Relaxed structures: InCdGaF6

In InCdGaF6, one F atom in 18 was replaced by O, S or Cl. All runs used one cell of 27 atoms, in which the atoms and the lattice relaxed.

InCdGaF6 (P312), relaxed in r2SCAN:
{"group": "P312", "cell": {"a": 5.607, "c": 5.639}, "sites": [["Cd", "1a", 0, 0, 0], ["F", "6l", 0.3773, 0.0637, 0.8089], ["Ga", "1e", "2/3", "1/3", 0], ["In", "1d", "1/3", "2/3", 0.5]]}

InCdGaF6 (P312), relaxed in PBEsol:
{"group": "P312", "cell": {"a": 5.607, "c": 5.601}, "sites": [["Cd", "1a", 0, 0, 0], ["F", "6l", 0.3758, 0.0623, 0.8064], ["Ga", "1e", "2/3", "1/3", 0], ["In", "1d", "1/3", "2/3", 0.5]]}

InCdGaF6 (P312), relaxed in HSE06:
{"group": "P312", "cell": {"a": 5.636, "c": 5.835}, "sites": [["Cd", "1a", 0, 0, 0], ["F", "6l", 0.3773, 0.0656, 0.8154], ["Ga", "1e", "2/3", "1/3", 0], ["In", "1d", "1/3", "2/3", 0.5]]}

O substituting for F in InCdGaF6 (P312), 1 in 18, spin-polarized, relaxed in r2SCAN:
27
Lattice="-2.8733 -4.7749 5.3478 5.5931 0.1247 5.3815 -2.7777 4.8576 5.4755" pbc="T T T"
O 1.885 0.233 4.246
F -1.436 1.65 4.328
F -0.709 -1.719 4.356
Ga 2.826 1.545 5.208
Cd 0.009 0.211 5.337
Ga -0.012 -3.049 5.486
F -1.957 0.283 6.42
F 3.761 0.338 6.393
F 1.323 1.713 6.38
F -1.613 -3.24 6.505
F -2.208 2.994 6.535
F 0.585 -1.654 6.581
In -2.832 -1.572 8.034
In 2.758 -1.41 8.063
In -0.097 3.559 8.644
F 1.537 -3.396 9.448
F -0.675 -1.705 9.529
F 1.773 0.529 9.692
F 1.813 3.207 9.824
F -3.529 0.454 9.865
F -1.122 1.853 9.905
Cd -0.087 0.002 10.819
Cd -5.522 0.091 10.8
Ga 2.662 1.731 10.847
F 0.846 -1.84 11.566
F -1.915 0.465 11.996
F 1.153 1.528 11.956

O substituting for F in InCdGaF6 (P312), 1 in 18, spin-polarized, relaxed in PBEsol:
27
Lattice="-2.8655 -4.7937 5.2724 5.6227 0.1007 5.3077 -2.776 4.8399 5.3623" pbc="T T T"
O 1.896 0.237 4.163
F -1.358 1.631 4.206
F -0.744 -1.78 4.271
Cd 0.03 0.131 5.234
Ga 2.795 1.551 5.176
Ga -0.003 -3.127 5.378
F -1.91 0.295 6.331
F 3.747 0.325 6.349
F 1.265 1.668 6.335
F -1.585 -3.309 6.445
F -2.138 3.017 6.421
F 0.628 -1.731 6.472
In -2.812 -1.582 7.933
In 2.783 -1.465 7.942
In -0.044 3.58 8.395
F 1.549 -3.357 9.355
F -0.702 -1.712 9.412
F 1.87 0.47 9.517
F 1.908 3.183 9.603
F -3.569 0.364 9.652
F -1.13 1.75 9.677
Cd -0.012 0.009 10.631
Cd -5.565 0.08 10.631
Ga 2.756 1.718 10.65
F 0.782 -1.844 11.496
F -1.908 0.341 11.797
F 1.218 1.542 11.751

O substituting for F in InCdGaF6 (P312), 1 in 18, spin-polarized, relaxed in HSE06:
27
Lattice="-2.8638 -4.8248 5.7024 5.6147 0.0868 5.7249 -2.799 4.8847 5.8011" pbc="T T T"
O 1.905 0.214 4.612
F -1.423 1.642 4.636
F -0.693 -1.75 4.669
Ga 2.829 1.53 5.6
Cd 0.006 0.19 5.672
Ga -0.008 -3.088 5.796
F -1.969 0.277 6.741
F 3.767 0.303 6.772
F 1.319 1.647 6.754
F -2.239 3.001 6.823
F -1.59 -3.261 6.852
F 0.63 -1.694 6.88
In -2.812 -1.603 8.522
In 2.761 -1.495 8.552
In -0.11 3.543 9.396
F 1.57 -3.432 10.214
F -0.672 -1.783 10.252
F 1.798 0.473 10.348
F -3.585 0.452 10.512
F -1.126 1.83 10.499
F 1.822 3.174 10.464
Cd -0.064 -0.049 11.484
Cd -5.544 0.074 11.524
Ga 2.689 1.685 11.494
F 0.816 -1.885 12.33
F -1.888 0.484 12.595
F 1.163 1.502 12.591

S substituting for F in InCdGaF6 (P312), 1 in 18, spin-polarized, relaxed in r2SCAN:
27
Lattice="-3.008 -4.8646 5.4458 5.547 0.2048 5.3891 -2.762 4.8501 5.5575" pbc="T T T"
S 1.726 0.525 3.698
F -0.915 -1.84 4.28
F -1.384 1.589 4.464
Cd 0.006 -0.008 5.39
Ga -2.806 1.584 5.68
F -1.861 -3.297 6.33
F 3.641 0.474 6.369
F 1.177 1.762 6.441
F 0.391 -1.902 6.524
F -1.792 0.336 6.674
F -1.995 3.048 6.683
In 2.579 -1.284 8.225
In -0.081 3.188 8.22
In -2.754 -1.862 8.262
F 1.449 -2.983 9.808
F -3.795 0.266 9.842
F -0.784 -1.443 9.865
F -1.331 1.645 9.955
F 1.882 3.162 10.025
F 1.834 0.448 10.064
Ga -0.21 -3.014 10.818
Ga -2.995 1.603 10.913
Cd -0.087 0.218 11.195
F -2.181 0.238 12.013
F 0.47 -1.738 12.069
F 1.248 1.687 12.224
Cd -0.212 0.151 16.27

S substituting for F in InCdGaF6 (P312), 1 in 18, spin-polarized, relaxed in PBEsol:
27
Lattice="-2.9912 -4.8751 5.4175 5.5538 0.216 5.3916 -2.7398 4.8725 5.5431" pbc="T T T"
S 1.7 0.591 3.719
F -0.885 -1.849 4.262
F -1.36 1.634 4.396
Cd -0.002 0.005 5.37
Ga -2.81 1.618 5.605
F -1.835 -3.295 6.337
F 3.645 0.451 6.395
F 0.426 -1.866 6.521
F 1.187 1.753 6.523
F -1.832 0.311 6.583
F -2.015 3.057 6.629
In 2.608 -1.317 8.181
In -0.003 3.202 8.223
In -2.701 -1.939 8.298
F 1.458 -3.01 9.784
F -3.725 0.254 9.84
F -0.799 -1.437 9.87
F -1.268 1.66 9.928
F 1.908 3.239 9.945
F 1.822 0.526 9.951
Ga -0.197 -3.027 10.825
Ga -2.931 1.63 10.895
Cd -0.038 0.21 11.156
F 0.538 -1.738 12.048
F -2.101 0.299 12.028
F 1.238 1.729 12.158
Cd -0.153 0.187 16.245

Cl substituting for F in InCdGaF6 (P312), 1 in 18, relaxed in r2SCAN:
27
Lattice="-2.9461 -4.7477 5.6722 5.5282 0.2245 5.6848 -2.8496 5.0297 5.9666" pbc="T T T"
Cl 1.857 0.506 4.073
F -0.943 -1.717 4.636
F -1.393 1.719 4.756
Cd -0.099 0.115 5.647
Ga -0.194 -3.118 5.721
Ga -2.882 1.772 5.935
Cd -2.832 5.002 5.973
F 3.608 0.541 6.729
F 1.195 1.66 6.687
F -1.769 -3.209 6.768
F 0.482 -1.704 6.798
F -1.927 0.444 6.917
F -2.116 3.149 7.012
In 0.032 3.019 8.623
In -2.876 -1.41 8.658
In 2.606 -1.256 8.673
F 1.489 -2.795 10.428
F -0.798 -1.321 10.441
F -3.856 0.599 10.579
F 1.731 0.704 10.553
F -1.462 1.901 10.625
F 1.887 3.428 10.62
Ga -0.135 -2.802 11.422
Cd -0.181 0.431 11.717
F 0.45 -1.502 12.671
F -2.157 0.594 12.744
F 1.146 1.864 12.78

Cl substituting for F in InCdGaF6 (P312), 1 in 18, relaxed in PBEsol:
27
Lattice="-2.9379 -4.7541 5.6186 5.5382 0.2169 5.6376 -2.8507 5.0371 5.9061" pbc="T T T"
Cl 1.822 0.512 4.072
F -0.915 -1.717 4.579
F -1.374 1.731 4.695
Cd -0.113 0.115 5.62
Ga -0.163 -3.126 5.656
Ga -2.89 1.79 5.856
Cd -2.827 5.025 5.91
F -1.739 -3.222 6.72
F 0.525 -1.705 6.744
F 3.628 0.515 6.713
F 1.201 1.627 6.715
F -1.953 0.444 6.852
F -2.13 3.168 6.95
In 2.636 -1.299 8.532
In 0.036 3.087 8.544
In -2.88 -1.434 8.604
F 1.48 -2.836 10.319
F -0.823 -1.347 10.361
F 1.729 0.726 10.407
F -3.842 0.587 10.456
F -1.43 1.884 10.485
F 1.911 3.455 10.479
Ga -0.134 -2.83 11.348
Cd -0.158 0.411 11.584
F 0.478 -1.506 12.573
F -2.119 0.594 12.631
F 1.126 1.883 12.649

Cl substituting for F in InCdGaF6 (P312), 1 in 18, relaxed in HSE06:
27
Lattice="-2.9436 -4.7939 5.8483 5.5625 0.2088 5.8665 -2.8668 5.0779 6.1411" pbc="T T T"
Cl 1.83 0.513 4.274
F -0.92 -1.742 4.821
F -1.39 1.736 4.936
Cd -0.112 0.113 5.846
Ga -0.163 -3.149 5.89
Ga -2.899 1.803 6.093
Cd -2.85 5.058 6.169
F 3.631 0.54 6.933
F 1.21 1.654 6.906
F -1.724 -3.27 6.963
F 0.517 -1.723 6.957
F -1.958 0.461 7.077
F -2.151 3.179 7.188
In -2.879 -1.453 8.948
In 2.663 -1.361 8.925
In 0.033 3.103 8.893
F 1.486 -2.878 10.786
F -0.792 -1.376 10.812
F -3.875 0.619 10.936
F 1.737 0.744 10.874
F -1.458 1.885 10.949
F 1.934 3.463 10.962
Ga -0.123 -2.849 11.807
Cd -0.162 0.409 12.033
F 0.477 -1.523 13.02
F -2.119 0.622 13.086
F 1.148 1.863 13.106
